Relaxed structures: BaMnCO3F2

In BaMnCO3F2, the spins of the Mn atoms were started parallel, alternating in sign from one plane of Mn to the next, or absent. The atoms, the lattice and the sizes of the moments relaxed in each state.

BaMnCO3F2 (P63/m), spins ferromagnetic, relaxed in r2SCAN:
{"group": "P6_3/m", "cell": {"a": 4.915, "c": 9.832}, "sites": [["Ba", "2b", 0, 0, 0], ["C", "2d", "1/3", "2/3", 0.75], ["F", "4f", "1/3", "2/3", 0.0424], ["Mn", "2c", "1/3", "2/3", 0.25], ["O", "6h", 0.1254, 0.7517, 0.75]]}

BaMnCO3F2 (P63/m), spins ferromagnetic, relaxed in PBEsol:
{"group": "P6_3/m", "cell": {"a": 4.895, "c": 9.729}, "sites": [["Ba", "2b", 0, 0, 0], ["C", "2d", "1/3", "2/3", 0.75], ["F", "4f", "1/3", "2/3", 0.0408], ["Mn", "2c", "1/3", "2/3", 0.25], ["O", "6h", 0.1203, 0.7475, 0.75]]}

BaMnCO3F2 (P63/m), spins alternating (0001) planes, relaxed in r2SCAN:
{"group": "P6_3/m", "cell": {"a": 4.915, "c": 9.83}, "sites": [["Ba", "2b", 0, 0, 0], ["C", "2d", "1/3", "2/3", 0.75], ["F", "4f", "1/3", "2/3", 0.0424], ["Mn", "2c", "1/3", "2/3", 0.25], ["O", "6h", 0.1256, 0.752, 0.75]]}

BaMnCO3F2 (P63/m), spins alternating (0001) planes, relaxed in PBEsol:
{"group": "P6_3/m", "cell": {"a": 4.895, "c": 9.728}, "sites": [["Ba", "2b", 0, 0, 0], ["C", "2d", "1/3", "2/3", 0.75], ["F", "4f", "1/3", "2/3", 0.0408], ["Mn", "2c", "1/3", "2/3", 0.25], ["O", "6h", 0.1202, 0.7475, 0.75]]}

BaMnCO3F2 (P63/m), no spin, relaxed in r2SCAN (doubtful):
{"group": "P6_3/m", "cell": {"a": 4.796, "c": 9.895}, "sites": [["Ba", "2b", 0, 0, 0], ["C", "2d", "1/3", "2/3", 0.75], ["F", "4f", "1/3", "2/3", 0.0471], ["Mn", "2c", "1/3", "2/3", 0.25], ["O", "6h", 0.0966, 0.7199, 0.75]]}

BaMnCO3F2 (P63/m), no spin, relaxed in PBEsol:
{"group": "P6_3/m", "cell": {"a": 4.809, "c": 9.586}, "sites": [["Ba", "2b", 0, 0, 0], ["C", "2d", "1/3", "2/3", 0.75], ["F", "4f", "1/3", "2/3", 0.047], ["Mn", "2c", "1/3", "2/3", 0.25], ["O", "6h", 0.0945, 0.7176, 0.75]]}
